Relaxed structures from a DFT study of B on Ga's site in GaSb (F-43m); neutral

They can include metastable forms, forms that only their symmetry keeps from distorting, and reference structures, such as a clean host or a free molecule. Many lattices were held, and may come from another functional.

A supercell with the defect (1 B, 31 Ga and 32 Sb atoms), relaxed in r2SCAN:
64
Lattice="0 12.2716 0 -12.2716 0 0 0 0 12.2716" pbc="T T T"
Ga -3.012 3.01 0.008
Ga -6.135 6.133 -0.001
Ga 0 6.133 0
Ga -9.259 9.258 0.008
Ga -6.135 12.269 0
B 0.001 12.27 0
Sb -10.898 1.372 1.375
Sb -1.374 10.896 1.374
Sb -4.604 1.534 1.535
Sb -7.699 4.572 1.522
Sb -1.535 4.602 1.535
Sb -10.737 7.666 1.535
Sb -4.573 7.697 1.523
Sb -7.668 10.735 1.535
Ga -3.012 0.006 3.012
Ga -0.009 3.01 3.012
Ga -12.263 9.258 3.012
Ga -9.259 12.262 3.012
Ga -6.145 3.067 3.068
Ga -9.204 6.126 3.068
Ga -3.068 6.143 3.068
Ga -6.128 9.201 3.068
Sb -7.699 1.523 4.574
Sb -1.535 1.533 4.604
Sb -10.75 4.572 4.573
Sb -4.602 4.6 4.602
Sb -7.67 7.667 4.602
Sb -1.523 7.697 4.573
Sb -10.736 10.734 4.603
Sb -4.572 10.745 4.573
Ga -9.204 3.067 6.128
Ga -3.069 3.066 6.143
Ga -6.136 6.133 6.135
Ga -0.002 6.133 6.136
Ga -9.205 9.2 6.144
Ga -3.068 9.201 6.128
Ga -6.136 12.269 6.136
Ga 0 12.269 6.136
Sb -10.736 1.533 7.668
Sb -4.572 1.522 7.7
Sb -7.67 4.6 7.669
Sb -1.525 4.57 7.698
Sb -10.75 7.695 7.699
Sb -4.602 7.667 7.669
Sb -7.699 10.745 7.699
Sb -1.535 10.735 7.668
Ga -6.128 3.066 9.203
Ga -9.203 6.142 9.203
Ga -3.068 6.126 9.203
Ga -6.144 9.201 9.203
Ga -9.259 0.006 9.26
Ga -12.263 3.01 9.259
Ga -0.009 9.258 9.26
Ga -3.011 12.262 9.261
Sb -7.668 1.533 10.737
Sb -10.736 4.601 10.736
Sb -4.573 4.571 10.747
Sb -7.698 7.696 10.749
Sb -1.535 7.666 10.737
Sb -4.603 10.734 10.736
Sb -1.373 1.373 10.899
Sb -10.897 10.896 10.898
Ga -9.26 3.01 12.263
Ga -3.012 9.258 12.263

A supercell with the defect (1 B, 107 Ga and 108 Sb atoms), relaxed in r2SCAN:
216
Lattice="0 18.4074 0 -18.4074 0 0 0 0 18.4074" pbc="T T T"
Ga -12.275 0.001 -0.001
Ga -6.132 0 0
Ga -3.004 3.004 0.011
Ga -9.203 3.065 -0.001
Ga -12.295 6.112 0
Ga -6.111 6.111 -0.001
Ga 0.001 6.132 -0.001
Ga -15.342 9.204 0
Ga -3.064 9.204 0
Ga -12.298 12.298 -0.001
Ga -6.111 12.296 -0.001
Ga 0 12.275 0
Ga -9.204 15.343 0
Ga -15.402 15.403 0.011
Sb -17.037 1.37 1.372
Sb -1.368 17.039 1.369
Sb -10.74 1.533 1.534
Sb -4.602 1.533 1.536
Sb -13.848 4.561 1.525
Sb -7.669 4.599 1.533
Sb -1.536 4.602 1.535
Sb -16.874 7.667 1.533
Sb -10.748 7.658 1.529
Sb -4.601 7.669 1.533
Sb -13.808 10.738 1.534
Sb -7.659 10.749 1.529
Sb -1.534 10.739 1.534
Sb -16.873 13.806 1.536
Sb -10.739 13.807 1.533
Sb -4.56 13.848 1.523
Sb -13.806 16.873 1.536
Sb -7.668 16.873 1.534
Ga -3.006 0.007 3.006
Ga -0.012 3.004 3.004
Ga -18.398 15.403 3.005
Ga -15.401 18.4 3.006
Ga -9.204 0 3.064
Ga -12.283 3.064 3.062
Ga -6.136 3.069 3.069
Ga -15.346 6.123 3.063
Ga -9.206 6.134 3.065
Ga -3.069 6.138 3.069
Ga -12.273 9.199 3.065
Ga -6.133 9.208 3.065
Ga 0.001 9.204 3.065
Ga -15.338 12.271 3.069
Ga -9.201 12.272 3.065
Ga -3.063 12.285 3.062
Ga -12.27 15.339 3.069
Ga -6.124 15.344 3.063
Sb -13.848 1.527 4.561
Sb -7.669 1.532 4.6
Sb -1.536 1.533 4.602
Sb -16.887 4.557 4.558
Sb -10.743 4.596 4.598
Sb -4.602 4.602 4.602
Sb -13.811 7.66 4.598
Sb -7.67 7.67 4.6
Sb -1.533 7.669 4.601
Sb -16.874 10.738 4.601
Sb -10.737 10.736 4.6
Sb -4.596 10.745 4.598
Sb -13.805 13.805 4.603
Sb -7.665 13.809 4.597
Sb -1.524 13.848 4.559
Sb -16.872 16.872 4.601
Sb -10.739 16.875 4.601
Sb -4.561 16.882 4.561
Ga -12.297 0.002 6.111
Ga -6.111 0 6.111
Ga 0.001 -0.001 6.132
Ga -15.346 3.064 6.123
Ga -9.206 3.065 6.134
Ga -3.069 3.069 6.136
Ga -12.273 6.133 6.134
Ga -6.135 6.137 6.135
Ga 0.001 6.11 6.11
Ga -15.341 9.2 6.134
Ga -9.203 9.203 6.134
Ga -3.064 9.208 6.134
Ga -12.27 12.271 6.136
Ga -6.134 12.274 6.134
Ga 0 12.297 6.11
Ga -15.338 15.338 6.136
Ga -9.201 15.342 6.134
Ga -3.062 15.344 6.123
Sb -16.874 1.532 7.668
Sb -10.749 1.528 7.659
Sb -4.6 1.532 7.669
Sb -13.811 4.595 7.664
Sb -7.67 4.599 7.67
Sb -1.533 4.599 7.669
Sb -16.878 7.657 7.659
Sb -10.738 7.668 7.669
Sb -4.6 7.67 7.67
Sb -13.808 10.737 7.671
Sb -7.669 10.738 7.669
Sb -1.528 10.749 7.659
Sb -16.874 13.807 7.669
Sb -10.738 13.807 7.671
Sb -4.596 13.809 7.665
Sb -13.807 16.874 7.669
Sb -7.658 16.876 7.659
Sb -1.533 16.873 7.668
Ga -15.342 0 9.203
Ga -9.202 0 9.202
Ga -3.064 0 9.204
Ga -12.272 3.065 9.2
Ga -6.134 3.066 9.205
Ga 0.001 3.065 9.203
Ga -15.341 6.135 9.201
Ga -9.203 6.135 9.203
Ga -3.065 6.135 9.205
Ga -18.405 9.205 9.203
Ga -12.271 9.205 9.203
Ga -6.134 9.204 9.203
Ga -15.341 12.273 9.207
Ga -9.203 12.273 9.203
Ga -3.064 12.273 9.201
Ga -12.273 15.342 9.208
Ga -6.133 15.342 9.201
Ga 0.001 15.343 9.204
Sb -13.808 1.532 10.739
Sb -7.659 1.529 10.748
Sb -1.533 1.533 10.74
Sb -16.874 4.6 10.739
Sb -10.737 4.599 10.737
Sb -4.597 4.597 10.742
Sb -13.807 7.671 10.738
Sb -7.669 7.669 10.738
Sb -1.529 7.658 10.747
Sb -10.739 10.739 10.739
Sb -4.6 10.736 10.738
Sb -13.812 13.811 10.746
Sb -7.67 13.808 10.738
Sb -1.533 13.807 10.739
Sb -16.875 16.874 10.741
Sb -10.749 16.879 10.75
Sb -4.6 16.875 10.739
Sb -16.879 10.75 10.751
Ga -12.296 0 12.295
Ga -6.111 0.002 12.295
Ga 0.001 0.001 12.275
Ga -15.338 3.069 12.271
Ga -9.201 3.065 12.272
Ga -3.063 3.064 12.282
Ga -12.27 6.137 12.27
Ga -6.134 6.133 12.271
Ga 0 6.112 12.295
Ga -15.341 9.208 12.273
Ga -9.203 9.205 12.271
Ga -3.065 9.2 12.272
Ga -12.273 12.275 12.274
Ga -6.136 12.272 12.27
Ga 0 12.297 12.298
Ga -15.347 15.344 12.285
Ga -9.207 15.342 12.273
Ga -3.069 15.339 12.27
Sb -16.872 1.535 13.808
Sb -10.739 1.532 13.808
Sb -4.561 1.526 13.848
Sb -13.805 4.602 13.805
Sb -7.664 4.596 13.81
Sb -1.526 4.56 13.848
Sb -16.874 7.669 13.807
Sb -10.737 7.671 13.807
Sb -4.597 7.661 13.81
Sb -13.811 10.746 13.813
Sb -7.67 10.737 13.808
Sb -1.534 10.737 13.808
Sb -10.745 13.811 13.813
Sb -4.602 13.805 13.805
Sb -13.847 16.881 13.847
Sb -7.669 16.874 13.807
Sb -1.536 16.873 13.807
Sb -16.887 13.849 13.852
Ga -9.203 0 15.342
Ga -12.27 3.069 15.338
Ga -6.123 3.065 15.345
Ga -15.338 6.137 15.338
Ga -9.201 6.134 15.34
Ga -3.063 6.124 15.345
Ga -12.272 9.208 15.342
Ga -6.133 9.2 15.34
Ga 0.001 9.204 15.342
Ga -15.347 12.286 15.345
Ga -9.206 12.273 15.342
Ga -3.069 12.271 15.338
Ga -12.284 15.345 15.346
Ga -6.136 15.339 15.338
Ga -15.4 0.006 15.4
Ga -18.4 3.007 15.4
Ga -0.012 15.404 15.404
Ga -3.006 18.4 15.402
Sb -13.807 1.535 16.873
Sb -7.667 1.533 16.874
Sb -16.872 4.6 16.873
Sb -10.739 4.6 16.875
Sb -4.558 4.558 16.886
Sb -13.807 7.669 16.875
Sb -7.658 7.657 16.876
Sb -1.533 7.667 16.874
Sb -16.875 10.739 16.875
Sb -10.75 10.75 16.88
Sb -4.6 10.737 16.874
Sb -13.851 13.849 16.884
Sb -7.669 13.807 16.875
Sb -1.536 13.805 16.874
Sb -10.74 16.874 16.875
Sb -4.601 16.872 16.873
Sb -1.37 1.37 17.038
Sb -17.037 17.036 17.038
B -18.403 0.004 18.404
Ga -15.4 3.007 18.4
Ga -9.202 9.204 18.405
Ga -3.005 15.404 18.399

A supercell with the defect (1 B, 31 Ga and 32 Sb atoms), relaxed in HSE06 with r2SCAN's correction to the forces for the k-mesh:
64
Lattice="0 12.2056 0 -12.2056 0 0 0 0 12.2056" pbc="T T T"
Ga -6.103 0.001 0
B 0 0 0.001
Ga -2.995 2.996 0.008
Ga -6.103 6.102 0.001
Ga 0 6.104 0
Ga -9.21 9.21 0.008
Sb -10.84 1.365 1.365
Sb -1.365 10.842 1.364
Sb -4.578 1.527 1.527
Sb -7.657 4.549 1.516
Sb -1.525 4.579 1.526
Sb -10.679 7.629 1.526
Sb -4.548 7.657 1.516
Sb -7.626 10.68 1.526
Ga -2.996 0.007 2.996
Ga -0.007 2.996 2.996
Ga -12.199 9.21 2.996
Ga -9.209 12.198 2.996
Ga -6.111 3.051 3.052
Ga -9.154 6.096 3.051
Ga -3.051 6.109 3.052
Ga -6.095 9.154 3.051
Sb -7.656 1.516 4.55
Sb -10.688 4.55 4.549
Sb -1.516 7.657 4.548
Sb -4.548 10.689 4.549
Sb -1.526 1.528 4.577
Sb -4.577 4.578 4.578
Sb -7.628 7.629 4.577
Sb -10.679 10.68 4.578
Ga 0 0.001 6.102
Ga -9.153 3.051 6.096
Ga -3.052 3.05 6.111
Ga -6.103 6.103 6.103
Ga -0.001 6.102 6.103
Ga -9.155 9.153 6.111
Ga -3.051 9.153 6.096
Ga -6.103 12.203 6.103
Sb -10.679 1.528 7.627
Sb -7.627 4.578 7.628
Sb -4.577 7.629 7.629
Sb -1.525 10.68 7.627
Sb -4.548 1.514 7.657
Sb -1.516 4.548 7.657
Sb -10.689 7.656 7.657
Sb -7.657 10.689 7.657
Ga -9.21 0.008 9.21
Ga -12.198 2.996 9.21
Ga -6.095 3.05 9.154
Ga -9.153 6.109 9.155
Ga -3.052 6.095 9.155
Ga -6.111 9.153 9.155
Ga -0.007 9.21 9.21
Ga -2.995 12.197 9.21
Sb -7.627 1.528 10.678
Sb -4.549 4.548 10.69
Sb -10.679 4.579 10.679
Sb -1.527 7.629 10.678
Sb -7.657 7.657 10.69
Sb -4.578 10.68 10.679
Sb -1.364 1.365 10.841
Sb -10.841 10.842 10.841
Ga -9.21 2.996 12.198
Ga -2.996 9.21 12.199

A supercell with the defect (1 B, 31 Ga and 32 Sb atoms), relaxed in PBEsol with r2SCAN's correction to the forces for the k-mesh:
64
Lattice="0 12.2541 0 -12.2541 0 0 0 0 12.2541" pbc="T T T"
Ga -6.127 0 -0.001
Ga -3.004 3.004 0.007
Ga -6.127 6.125 0.001
Ga 0.001 6.127 -0.001
Ga -9.25 9.251 0.008
Sb -10.889 1.363 1.365
Sb -1.361 10.893 1.362
Sb -4.596 1.534 1.533
Sb -7.69 4.566 1.521
Sb -1.532 4.598 1.532
Sb -10.721 7.658 1.533
Sb -4.564 7.69 1.518
Sb -7.655 10.722 1.533
Ga -3.003 0.007 3.003
Ga -0.008 3.003 3.003
Ga -12.247 9.251 3.004
Ga -9.249 12.247 3.005
Ga -6.136 3.064 3.064
Ga -9.192 6.119 3.065
Ga -3.064 6.136 3.064
Ga -6.118 9.189 3.064
Sb -7.689 1.522 4.565
Sb -1.532 1.533 4.597
Sb -10.736 4.565 4.564
Sb -4.595 4.596 4.595
Sb -7.658 7.659 4.596
Sb -1.518 7.69 4.566
Sb -10.72 10.721 4.597
Sb -4.564 10.736 4.564
Ga 0.001 0 6.127
Ga -9.191 3.066 6.118
Ga -3.066 3.062 6.135
Ga -6.127 6.127 6.127
Ga -0.003 6.124 6.128
Ga -9.192 9.188 6.137
Ga -3.064 9.19 6.119
Ga -6.129 12.253 6.127
Sb -10.72 1.534 7.657
Sb -4.564 1.518 7.689
Sb -7.658 4.596 7.658
Sb -1.523 4.564 7.69
Sb -10.736 7.687 7.69
Sb -4.595 7.659 7.658
Sb -7.69 10.732 7.69
Sb -1.532 10.722 7.656
Ga -9.249 0.006 9.25
Ga -6.118 3.063 9.189
Ga -9.189 6.136 9.19
Ga -3.065 6.119 9.191
Ga -6.136 9.189 9.191
Ga -12.249 3.004 9.25
Ga -0.007 9.251 9.251
Ga -3.003 12.246 9.251
Sb -7.656 1.534 10.721
Sb -10.72 4.597 10.72
Sb -4.564 4.564 10.734
Sb -7.689 7.69 10.736
Sb -1.532 7.658 10.721
Sb -4.596 10.721 10.721
Sb -1.363 1.363 10.892
Sb -10.89 10.891 10.891
Ga -9.25 3.004 12.249
Ga -3.003 9.251 12.248
B -12.251 0.002 12.253
